Relaxed structures: SrTcO3

One point defect at a time was put into SrTcO3: O vacancy (4-fold site); Sr vacancy. The perfect cell has 30 atoms. Its lattice was held, and the atoms relaxed.

SrTcO3 (Imma), relaxed in r2SCAN:
{"group": "Imma", "cell": {"a": 5.553, "b": 7.855, "c": 5.578}, "sites": [["O", "4e", 0, 0.25, 0.0313], ["O", "8g", 0.25, 0.016, 0.75], ["Sr", "4e", 0, 0.25, 0.5007], ["Tc", "4a", 0, 0, 0]]}

SrTcO3 (Imma), relaxed in PBEsol:
{"group": "Imma", "cell": {"a": 5.52, "b": 7.812, "c": 5.549}, "sites": [["O", "4e", 0, 0.25, 0.0353], ["O", "8g", 0.25, 0.018, 0.75], ["Sr", "4e", 0, 0.25, 0.501], ["Tc", "4a", 0, 0, 0]]}

A neutral O vacancy (4-fold site) in SrTcO3 (Imma), 30-atom cell, relaxed in r2SCAN:
{"group": "C2", "cell": {"a": 17.569, "b": 7.855, "c": 5.578, "beta": 108.51}, "sites": [["O", "2a", 0, 0.0955, 0], ["O", "2b", 0, 0.0811, 0.5], ["O", "2b", 0, 0.5845, 0.5], ["O", "4c", 0.075, 0.8321, 0.2926], ["O", "4c", 0.0812, 0.3351, 0.3211], ["O", "4c", 0.1546, 0.5812, 0.1175], ["O", "4c", 0.1627, 0.0846, 0.1374], ["O", "4c", 0.1709, 0.0738, 0.646], ["O", "4c", 0.1736, 0.5988, 0.6418], ["O", "4c", 0.2473, 0.3333, 0.9839], ["Sr", "4c", 0.0854, 0.3283, 0.8069], ["Sr", "4c", 0.0879, 0.8346, 0.8049], ["Sr", "4c", 0.2474, 0.336, 0.4978], ["Tc", "4c", 0.0707, 0.5838, 0.2748], ["Tc", "4c", 0.0818, 0.0821, 0.3144], ["Tc", "4c", 0.2465, 0.5834, 0.9954]]}

A neutral O vacancy (4-fold site) in SrTcO3 (Imma), 30-atom cell, relaxed in PBEsol:
{"group": "C2", "cell": {"a": 17.464, "b": 7.812, "c": 5.549, "beta": 108.53}, "sites": [["O", "2a", 0, 0.087, 0], ["O", "2a", 0, 0.5824, 0], ["O", "2b", 0, 0.0633, 0.5], ["O", "4c", 0.0736, 0.3345, 0.3586], ["O", "4c", 0.0831, 0.8323, 0.3335], ["O", "4c", 0.1547, 0.5873, 0.6897], ["O", "4c", 0.1627, 0.0821, 0.6858], ["O", "4c", 0.1711, 0.0989, 0.1938], ["O", "4c", 0.1734, 0.5576, 0.205], ["O", "4c", 0.2455, 0.834, 0.0169], ["Sr", "4c", 0.0845, 0.8402, 0.8571], ["Sr", "4c", 0.0882, 0.3337, 0.8684], ["Sr", "4c", 0.2464, 0.8294, 0.4958], ["Tc", "4c", 0.0713, 0.5834, 0.3621], ["Tc", "4c", 0.0821, 0.0854, 0.3464], ["Tc", "4c", 0.2467, 0.5839, 0.9976]]}

A neutral Sr vacancy in SrTcO3 (Imma), 30-atom cell, relaxed in r2SCAN:
{"group": "Imm2", "cell": {"a": 7.855, "b": 16.659, "c": 5.578}, "sites": [["O", "2a", 0, 0, 0.753], ["O", "2b", 0, 0.5, 0.241], ["O", "4d", 0, 0.1688, 0.2454], ["O", "4d", 0, 0.3333, 0.7572], ["O", "8e", 0.2421, 0.415, 0.4931], ["O", "8e", 0.247, 0.2498, 0.5029], ["O", "8e", 0.2491, 0.4157, 0.0026], ["Sr", "2b", 0, 0.5, 0.7452], ["Sr", "4d", 0, 0.1627, 0.7533], ["Sr", "4d", 0, 0.3336, 0.2517], ["Tc", "4c", 0.2449, 0, 0.7467], ["Tc", "8e", 0.2473, 0.1648, 0.2516]]}

A neutral Sr vacancy in SrTcO3 (Imma), 30-atom cell, relaxed in PBEsol:
{"group": "Imm2", "cell": {"a": 7.812, "b": 16.559, "c": 5.549}, "sites": [["O", "2a", 0, 0, 0.7599], ["O", "2b", 0, 0.5, 0.2457], ["O", "4d", 0, 0.1671, 0.2417], ["O", "4d", 0, 0.3312, 0.756], ["O", "8e", 0.2412, 0.085, 0.5066], ["O", "8e", 0.2464, 0.2502, 0.4974], ["O", "8e", 0.2493, 0.0843, 0.9973], ["Sr", "2a", 0, 0, 0.2549], ["Sr", "4d", 0, 0.1663, 0.7483], ["Sr", "4d", 0, 0.3377, 0.2464], ["Tc", "4c", 0.2453, 0.5, 0.2531], ["Tc", "8e", 0.2476, 0.335, 0.7485]]}
